Crystal record: Ag2HgGeSe2Te2 (Fmm2)

This crystal was modelled from Ag2HgSnSe2Te2 (Fmm2) by replacing Sn by Ge.

Method
r2SCAN: meta-GGA DFT, gave the structure
PBEsol: plane-wave DFT, relaxed for itself

Computing times, on virtual CPUs of a shared Intel Xeon server
Method | k-points | One run
r2SCAN | 7×7×7 | 2.5 min on 2 CPUs
PBEsol | 7×7×7 | 2.5 min on 2 CPUs
HISS | 4×4×4 | 2.8 min on 2 CPUs
HSE06 | 7×7×7 | 2.6 min on 16 CPUs
One run is the wall time to compute the 8-atom cell from scratch, at fixed geometry with those k-points, plus any analysis of its bands, orbitals and charges, which differs between methods.

For the thermal conductivity, force constants were fitted to randomly displaced supercells, with k-meshes of their own, for the phonons' Boltzmann equation with three-phonon, four-phonon and isotope scattering. The crystal is perfect, ordered and at its 0 K volume, and conduction and scattering by electrons are left out. With PBEsol, half of about 90 measured crystals came within a fifth and nine in ten within a factor of 1.7, not counting the softest and most anharmonic, for which no value is given. Heat that tunnels between modes is added, by Wigner's formula. Where a gap was too narrow for Born charges, long-range dipole forces are left out, which in tests changed a value by up to about 10%. Where vibrations are sensitive to thermal motion, as here, PBEsol has typically come out a sixth too low. A random alloy can conduct several times less than an ordered one, and tens of times less if its masses differ widely.

Structure
{"space_group": "Fmm2 (No. 42)", "abc_angstrom": [8.645, 8.86, 12.299], "angles": [90, 90, 90], "sites": [["Se", "8d", 0.2727, 0, 0.1156], ["Ag", "8b", 0.25, 0.25, 0.0014], ["Ge", "4a", 0, 0, 0.7278], ["Te", "8c", 0, 0.2707, 0.3609], ["Hg", "4a", 0, 0, 0.2422]]}

Properties
Property | Method and value
Formation energy (eV/atom) | r2SCAN gives −0.175, PBEsol gives −0.103
Volume per atom (Å³) | r2SCAN gives 29.44, PBEsol gives 28.50
Mean lattice thermal conductivity at 300 K (W/(m K)) | PBEsol gives 0.455

It has no band gap in r2SCAN. The hybrid HISS in a DFT program disagrees on the band gap, giving 0.54 eV. The hybrid HSE06 in a DFT program disagrees on the band gap, giving 0.26 eV.

Stability
At 0 K, r2SCAN finds a vibration that is very soft or unstable, though PBEsol finds no imaginary vibration at the zone centre.